Relaxed structures: AgGaP2Se6

Biaxial strain was applied to AgGaP2Se6 in the (0001) plane. Positive strain is tensile. The atoms and the rest of the lattice relaxed, so that the only stress is the imposed one.

AgGaP2Se6 (P-31c), relaxed in HSE06+D3 (VASP):
{"group": "P-31c", "cell": {"a": 6.373, "c": 13.624}, "sites": [["Ag", "2c", "1/3", "2/3", 0.25], ["Ga", "2a", 0, 0, 0.25], ["P", "4f", "1/3", "2/3", 0.6685], ["Se", "12i", 0.0214, 0.3204, 0.6244]]}

AgGaP2Se6 (P-31c), relaxed in rev-vdW-DF2 (VASP):
{"group": "P-31c", "cell": {"a": 6.403, "c": 13.279}, "sites": [["Ag", "2c", "1/3", "2/3", 0.25], ["Ga", "2a", 0, 0, 0.25], ["P", "4f", "1/3", "2/3", 0.665], ["Se", "12i", 0.0135, 0.318, 0.6194]]}

AgGaP2Se6 (P-31c), -1% biaxial strain in the (0001) plane, relaxed in HSE06+D3 (VASP):
{"group": "P-31c", "cell": {"a": 6.307, "c": 13.709}, "sites": [["Ag", "2c", "1/3", "2/3", 0.25], ["Ga", "2a", 0, 0, 0.25], ["P", "4f", "1/3", "2/3", 0.6689], ["Se", "12i", 0.0188, 0.3185, 0.6245]]}

AgGaP2Se6 (P-31c), -1% biaxial strain in the (0001) plane, relaxed in rev-vdW-DF2 (VASP):
{"group": "P-31c", "cell": {"a": 6.339, "c": 13.364}, "sites": [["Ag", "2c", "1/3", "2/3", 0.25], ["Ga", "2a", 0, 0, 0.25], ["P", "4f", "1/3", "2/3", 0.6654], ["Se", "12i", 0.0112, 0.3161, 0.6194]]}

AgGaP2Se6 (P-31c), -1% biaxial strain in the (0001) plane, relaxed in r2SCAN+D3(BJ) (VASP):
{"group": "P-31c", "cell": {"a": 6.3, "c": 13.416}, "sites": [["Ag", "2c", "1/3", "2/3", 0.25], ["Ga", "2a", 0, 0, 0.25], ["P", "4f", "1/3", "2/3", 0.6667], ["Se", "12i", 0.0152, 0.3187, 0.6217]]}

AgGaP2Se6 (P-31c), -0.5% biaxial strain in the (0001) plane, relaxed in HSE06+D3 (VASP):
{"group": "P-31c", "cell": {"a": 6.339, "c": 13.685}, "sites": [["Ag", "2c", "1/3", "2/3", 0.25], ["Ga", "2a", 0, 0, 0.25], ["P", "4f", "1/3", "2/3", 0.6688], ["Se", "12i", 0.0201, 0.3194, 0.6246]]}

AgGaP2Se6 (P-31c), -0.5% biaxial strain in the (0001) plane, relaxed in rev-vdW-DF2 (VASP):
{"group": "P-31c", "cell": {"a": 6.371, "c": 13.322}, "sites": [["Ag", "2c", "1/3", "2/3", 0.25], ["Ga", "2a", 0, 0, 0.25], ["P", "4f", "1/3", "2/3", 0.6652], ["Se", "12i", 0.0124, 0.3171, 0.6194]]}

AgGaP2Se6 (P-31c), -0.5% biaxial strain in the (0001) plane, relaxed in r2SCAN+D3(BJ) (VASP):
{"group": "P-31c", "cell": {"a": 6.332, "c": 13.386}, "sites": [["Ag", "2c", "1/3", "2/3", 0.25], ["Ga", "2a", 0, 0, 0.25], ["P", "4f", "1/3", "2/3", 0.6666], ["Se", "12i", 0.0164, 0.3196, 0.6218]]}

AgGaP2Se6 (P-31c), +0.5% biaxial strain in the (0001) plane, relaxed in HSE06+D3 (VASP):
{"group": "P-31c", "cell": {"a": 6.403, "c": 13.621}, "sites": [["Ag", "2c", "1/3", "2/3", 0.25], ["Ga", "2a", 0, 0, 0.25], ["P", "4f", "1/3", "2/3", 0.6686], ["Se", "12i", 0.0227, 0.3213, 0.6247]]}

AgGaP2Se6 (P-31c), +0.5% biaxial strain in the (0001) plane, relaxed in rev-vdW-DF2 (VASP):
{"group": "P-31c", "cell": {"a": 6.435, "c": 13.24}, "sites": [["Ag", "2c", "1/3", "2/3", 0.25], ["Ga", "2a", 0, 0, 0.25], ["P", "4f", "1/3", "2/3", 0.6648], ["Se", "12i", 0.0147, 0.3189, 0.6194]]}

AgGaP2Se6 (P-31c), +0.5% biaxial strain in the (0001) plane, relaxed in r2SCAN+D3(BJ) (VASP):
{"group": "P-31c", "cell": {"a": 6.396, "c": 13.317}, "sites": [["Ag", "2c", "1/3", "2/3", 0.25], ["Ga", "2a", 0, 0, 0.25], ["P", "4f", "1/3", "2/3", 0.6663], ["Se", "12i", 0.0188, 0.3214, 0.6218]]}

AgGaP2Se6 (P-31c), +1% biaxial strain in the (0001) plane, relaxed in HSE06+D3 (VASP):
{"group": "P-31c", "cell": {"a": 6.435, "c": 13.605}, "sites": [["Ag", "2c", "1/3", "2/3", 0.25], ["Ga", "2a", 0, 0, 0.25], ["P", "4f", "1/3", "2/3", 0.6685], ["Se", "12i", 0.0239, 0.3219, 0.6249]]}

AgGaP2Se6 (P-31c), +1% biaxial strain in the (0001) plane, relaxed in rev-vdW-DF2 (VASP):
{"group": "P-31c", "cell": {"a": 6.467, "c": 13.203}, "sites": [["Ag", "2c", "1/3", "2/3", 0.25], ["Ga", "2a", 0, 0, 0.25], ["P", "4f", "1/3", "2/3", 0.6646], ["Se", "12i", 0.0158, 0.3199, 0.6194]]}

AgGaP2Se6 (P-31c), +1% biaxial strain in the (0001) plane, relaxed in r2SCAN+D3(BJ) (VASP):
{"group": "P-31c", "cell": {"a": 6.428, "c": 13.284}, "sites": [["Ag", "2c", "1/3", "2/3", 0.25], ["Ga", "2a", 0, 0, 0.25], ["P", "4f", "1/3", "2/3", 0.6662], ["Se", "12i", 0.02, 0.3223, 0.6219]]}

AgGaP2Se6 (P-31c), +1% biaxial strain in the (0001) plane, other dimensions held, relaxed in HSE06+D3 (VASP):
{"group": "P-31c", "cell": {"a": 6.435, "c": 13.652}, "sites": [["Ag", "2c", "1/3", "2/3", 0.25], ["Ga", "2a", 0, 0, 0.25], ["P", "4f", "1/3", "2/3", 0.6688], ["Se", "12i", 0.024, 0.3219, 0.6252]]}

AgGaP2Se6 (P-31c), +1% biaxial strain in the (0001) plane, other dimensions held, relaxed in rev-vdW-DF2 (VASP):
{"group": "P-31c", "cell": {"a": 6.467, "c": 13.279}, "sites": [["Ag", "2c", "1/3", "2/3", 0.25], ["Ga", "2a", 0, 0, 0.25], ["P", "4f", "1/3", "2/3", 0.665], ["Se", "12i", 0.016, 0.3198, 0.6201]]}

AgGaP2Se6 (P-31c), +1% biaxial strain in the (0001) plane, other dimensions held, relaxed in r2SCAN+D3(BJ) (VASP):
{"group": "P-31c", "cell": {"a": 6.428, "c": 13.35}, "sites": [["Ag", "2c", "1/3", "2/3", 0.25], ["Ga", "2a", 0, 0, 0.25], ["P", "4f", "1/3", "2/3", 0.6665], ["Se", "12i", 0.0201, 0.3222, 0.6224]]}
